Relaxed structures: Sc4Rh3Cu

Films of Sc4Rh3Cu with (110) faces were cut to different thicknesses. Each has the bulk's composition, and bare surfaces. The in-plane lattice was held at the bulk's, and all atoms relaxed.

Sc4Rh3Cu (P4/mmm), relaxed in PBEsol:
{"group": "P4/mmm", "cell": {"a": 3.156, "c": 13.089}, "sites": [["Cu", "1d", 0.5, 0.5, 0.5], ["Rh", "1c", 0.5, 0.5, 0], ["Rh", "2h", 0.5, 0.5, 0.2486], ["Sc", "2g", 0, 0, 0.1238], ["Sc", "2g", 0, 0, 0.3716]]}

The (110) surface of Sc4Rh3Cu (P4/mmm), 4.5 Å film, relaxed in r2SCAN:
16
Lattice="13.1868 0 0 0 4.5 0 0 0 15.2429" pbc="T T F"
Sc 1.591 2.25 6.45
Sc 4.759 2.25 6.47
Sc 8.427 2.25 6.47
Sc 11.595 2.25 6.45
Rh 0 0 6.673
Rh 3.221 0 6.674
Rh 9.966 0 6.674
Cu 6.593 0 6.952
Cu 6.593 2.25 8.291
Rh 0 2.25 8.57
Rh 3.221 2.25 8.569
Rh 9.966 2.25 8.569
Sc 1.591 0 8.793
Sc 4.759 0 8.773
Sc 8.427 0 8.773
Sc 11.595 0 8.793

The (110) surface of Sc4Rh3Cu (P4/mmm), 4.5 Å film, relaxed in PBEsol:
16
Lattice="13.0895 0 0 0 4.4636 0 0 0 15.2429" pbc="T T F"
Sc 1.584 2.232 6.452
Sc 4.733 2.232 6.469
Sc 8.357 2.232 6.469
Sc 11.505 2.232 6.452
Rh 0 0 6.689
Rh 3.204 0 6.691
Rh 9.886 0 6.691
Cu 6.545 0 6.945
Cu 6.545 2.232 8.297
Rh 0 2.232 8.554
Rh 3.204 2.232 8.552
Rh 9.886 2.232 8.552
Sc 1.584 0 8.791
Sc 4.733 0 8.774
Sc 8.357 0 8.774
Sc 11.505 0 8.791

The (110) surface of Sc4Rh3Cu (P4/mmm), 6.7 Å film, relaxed in r2SCAN:
24
Lattice="13.1868 0 0 0 4.5 0 0 0 17.4859" pbc="T T F"
Sc 1.614 2.25 6.421
Sc 11.573 2.25 6.421
Sc 4.836 2.25 6.489
Sc 8.351 2.25 6.489
Rh 0 0 6.614
Rh 3.273 0 6.638
Rh 9.914 0 6.638
Cu 6.593 0 6.761
Sc 1.596 0 8.743
Sc 4.81 0 8.743
Sc 8.376 0 8.743
Sc 11.591 0 8.743
Rh 0 2.25 8.743
Rh 3.225 2.25 8.743
Cu 6.593 2.25 8.743
Rh 9.961 2.25 8.743
Cu 6.593 0 10.725
Rh 3.273 0 10.847
Rh 9.914 0 10.847
Rh 0 0 10.872
Sc 4.836 2.25 10.996
Sc 8.351 2.25 10.996
Sc 1.614 2.25 11.065
Sc 11.573 2.25 11.065

The (110) surface of Sc4Rh3Cu (P4/mmm), 6.7 Å film, relaxed in PBEsol:
24
Lattice="13.0895 0 0 0 4.4636 0 0 0 17.4859" pbc="T T F"
Sc 1.602 2.232 6.438
Sc 11.487 2.232 6.438
Sc 4.8 2.232 6.499
Sc 8.29 2.232 6.499
Rh 0 0 6.631
Rh 3.25 0 6.657
Rh 9.84 0 6.657
Cu 6.545 0 6.767
Sc 1.586 0 8.743
Sc 4.783 0 8.743
Sc 8.307 0 8.743
Sc 11.503 0 8.743
Rh 0 2.232 8.743
Rh 3.205 2.232 8.743
Cu 6.545 2.232 8.743
Rh 9.884 2.232 8.743
Cu 6.545 0 10.719
Rh 3.25 0 10.829
Rh 9.84 0 10.829
Rh 0 0 10.855
Sc 1.602 2.232 11.048
Sc 4.8 2.232 10.987
Sc 8.29 2.232 10.987
Sc 11.487 2.232 11.048

The (110) surface of Sc4Rh3Cu (P4/mmm), 9.0 Å film, relaxed in r2SCAN:
32
Lattice="13.1868 0 0 0 4.5 0 0 0 19.7288" pbc="T T F"
Sc 1.614 2.25 6.407
Sc 11.573 2.25 6.407
Sc 4.816 2.25 6.452
Sc 8.371 2.25 6.452
Rh 0 0 6.631
Rh 3.28 0 6.664
Rh 9.907 0 6.664
Cu 6.593 0 6.771
Cu 6.593 2.25 8.475
Sc 1.61 0 8.725
Sc 11.576 0 8.725
Rh 0 2.25 8.7
Rh 3.255 2.25 8.719
Rh 9.932 2.25 8.719
Sc 4.861 0 8.759
Sc 8.325 0 8.759
Rh 0 0 11.029
Rh 3.255 0 11.01
Rh 9.932 0 11.01
Sc 1.61 2.25 11.004
Sc 4.861 2.25 10.969
Sc 8.325 2.25 10.969
Sc 11.576 2.25 11.004
Cu 6.593 0 11.254
Cu 6.593 2.25 12.958
Rh 0 2.25 13.097
Rh 3.28 2.25 13.064
Rh 9.907 2.25 13.064
Sc 1.614 0 13.322
Sc 4.816 0 13.276
Sc 8.371 0 13.276
Sc 11.573 0 13.322

The (110) surface of Sc4Rh3Cu (P4/mmm), 9.0 Å film, relaxed in PBEsol:
32
Lattice="13.0895 0 0 0 4.4636 0 0 0 19.7288" pbc="T T F"
Sc 1.602 2.232 6.432
Sc 11.487 2.232 6.432
Sc 4.78 2.232 6.472
Sc 8.309 2.232 6.472
Rh 0 0 6.66
Rh 3.257 0 6.693
Rh 9.832 0 6.693
Cu 6.545 0 6.788
Cu 6.545 2.232 8.491
Sc 1.6 0 8.737
Sc 11.49 0 8.737
Rh 0 2.232 8.706
Rh 3.234 2.232 8.724
Rh 9.856 2.232 8.724
Sc 4.83 0 8.772
Sc 8.26 0 8.772
Rh 0 0 11.023
Rh 3.234 0 11.004
Rh 9.856 0 11.004
Sc 1.6 2.232 10.992
Sc 4.83 2.232 10.957
Sc 8.26 2.232 10.957
Sc 11.49 2.232 10.992
Cu 6.545 0 11.238
Cu 6.545 2.232 12.94
Rh 3.257 2.232 13.036
Rh 9.832 2.232 13.036
Rh 0 2.232 13.069
Sc 1.602 0 13.297
Sc 4.78 0 13.257
Sc 8.309 0 13.257
Sc 11.487 0 13.297

The (110) surface of Sc4Rh3Cu (P4/mmm), 11.2 Å film, relaxed in r2SCAN:
40
Lattice="13.1868 0 0 0 4.5 0 0 0 21.9718" pbc="T T F"
Sc 1.63 2.25 6.402
Sc 4.825 2.25 6.428
Sc 8.362 2.25 6.428
Sc 11.556 2.25 6.402
Rh 0 0 6.641
Rh 3.281 0 6.656
Cu 6.593 0 6.742
Rh 9.906 0 6.656
Cu 6.593 2.25 8.522
Sc 1.621 0 8.714
Sc 4.86 0 8.73
Sc 8.326 0 8.73
Sc 11.566 0 8.714
Rh 0 2.25 8.719
Rh 3.263 2.25 8.738
Rh 9.924 2.25 8.738
Rh 0 0 10.986
Rh 3.281 0 10.986
Cu 6.593 0 10.986
Rh 9.906 0 10.986
Sc 1.629 2.25 10.986
Sc 4.899 2.25 10.986
Sc 8.288 2.25 10.986
Sc 11.558 2.25 10.986
Sc 4.86 0 13.241
Sc 8.326 0 13.241
Rh 3.263 2.25 13.234
Rh 9.924 2.25 13.234
Sc 1.621 0 13.258
Sc 11.566 0 13.258
Rh 0 2.25 13.252
Cu 6.593 2.25 13.45
Cu 6.593 0 15.229
Rh 0 0 15.331
Rh 3.281 0 15.316
Rh 9.906 0 15.316
Sc 4.825 2.25 15.544
Sc 8.362 2.25 15.544
Sc 1.63 2.25 15.57
Sc 11.556 2.25 15.57

The (110) surface of Sc4Rh3Cu (P4/mmm), 11.2 Å film, relaxed in PBEsol:
40
Lattice="13.0895 0 0 0 4.4636 0 0 0 21.9718" pbc="T T F"
Sc 1.617 2.232 6.436
Sc 11.473 2.232 6.436
Sc 4.791 2.232 6.46
Sc 8.299 2.232 6.46
Rh 0 0 6.678
Rh 3.259 0 6.694
Rh 9.831 0 6.694
Cu 6.545 0 6.771
Cu 6.545 2.232 8.549
Sc 1.609 0 8.735
Sc 11.48 0 8.735
Rh 0 2.232 8.734
Sc 4.828 0 8.752
Sc 8.261 0 8.752
Rh 3.241 2.232 8.754
Rh 9.848 2.232 8.754
Rh 0 0 10.986
Rh 3.257 0 10.986
Cu 6.545 0 10.986
Rh 9.832 0 10.986
Sc 1.617 2.232 10.986
Sc 4.863 2.232 10.986
Sc 8.226 2.232 10.986
Sc 11.473 2.232 10.986
Sc 1.609 0 13.237
Sc 4.828 0 13.219
Sc 8.261 0 13.219
Sc 11.48 0 13.237
Rh 0 2.232 13.238
Rh 3.241 2.232 13.218
Rh 9.848 2.232 13.218
Cu 6.545 2.232 13.423
Cu 6.545 0 15.201
Rh 0 0 15.294
Rh 3.259 0 15.278
Rh 9.831 0 15.278
Sc 1.617 2.232 15.536
Sc 4.791 2.232 15.511
Sc 8.299 2.232 15.511
Sc 11.473 2.232 15.536
